Relaxed structures: Ru2PtNi

In Ru2PtNi, every Ru atom was replaced by Fe, Cu or Ag. Each began in the structure of Ru2PtNi, and the atoms and the lattice relaxed within its symmetry.

Fe2PtNi (P3m1), held on the lattice of Ru2PtNi, spin-polarized, relaxed in PBE (VASP):
{"group": "P3m1", "cell": {"a": 2.724, "c": 8.518}, "sites": [["Fe", "1a", 0, 0, 0.8683], ["Fe", "1c", "2/3", "1/3", 0.6175], ["Ni", "1a", 0, 0, 0.3886], ["Pt", "1c", "2/3", "1/3", 0.1257]]}
